Relaxed structures: NiSb2

In NiSb2, one Sb atom in 16 was replaced by Pb or Bi. All runs used one cell of 24 atoms, in which the atoms and the lattice relaxed.

Pb substituting for Sb in NiSb2 (Pnnm), 1 in 16, relaxed in PBE (VASP):
24
Lattice="-5.2054 6.3987 0 -5.2522 -6.4377 0 5.2288 0.0195 7.7737" pbc="T T T"
Pb -4.121 -4.168 0
Sb -6.465 -2.252 0
Ni -5.226 -0.013 0
Sb -4.054 2.265 0
Sb -6.38 4.043 0
Ni -5.277 6.306 0
Sb -3.759 -0.938 1.941
Sb -6.696 0.894 1.943
Sb -1.468 0.893 1.942
Sb -3.754 5.507 1.928
Ni -2.564 -3.194 2.004
Ni -2.61 3.204 1.951
Sb -1.107 4.138 3.843
Sb -4.082 -4.136 3.869
Sb -1.13 -2.28 3.931
Ni -5.222 -0.008 3.872
Ni 0.006 0.012 3.901
Sb -4.059 2.282 3.905
Sb -1.492 -5.525 5.832
Ni -2.633 -3.214 5.823
Sb -3.778 -0.911 5.845
Sb 1.47 -0.918 5.833
Sb -1.467 0.914 5.831
Ni -2.54 3.224 5.77

Bi substituting for Sb in NiSb2 (Pnnm), 1 in 16, relaxed in PBE (VASP):
24
Lattice="-5.2275 6.3842 0 -5.2606 -6.4115 0 5.2441 0.0137 7.7887" pbc="T T T"
Bi -4.119 -4.118 0
Sb -6.467 -2.257 0
Ni -5.24 -0.013 0
Sb -4.076 2.268 0
Sb -6.393 4.052 0
Ni -5.271 6.319 0
Sb -1.474 0.893 1.948
Ni -2.62 3.194 1.949
Sb -3.769 5.486 1.947
Ni -2.587 -3.189 1.998
Sb -3.769 -0.916 1.951
Sb -6.711 0.888 1.953
Sb -4.094 -4.115 3.894
Sb -1.142 -2.284 3.924
Ni -5.239 -0.006 3.888
Ni 0.005 0.008 3.901
Sb -4.078 2.283 3.894
Sb -1.125 4.113 3.865
Sb -1.49 -5.505 5.84
Ni -2.637 -3.204 5.84
Sb -3.785 -0.911 5.841
Sb 1.475 -0.903 5.838
Sb -1.467 0.902 5.836
Ni -2.571 3.209 5.79
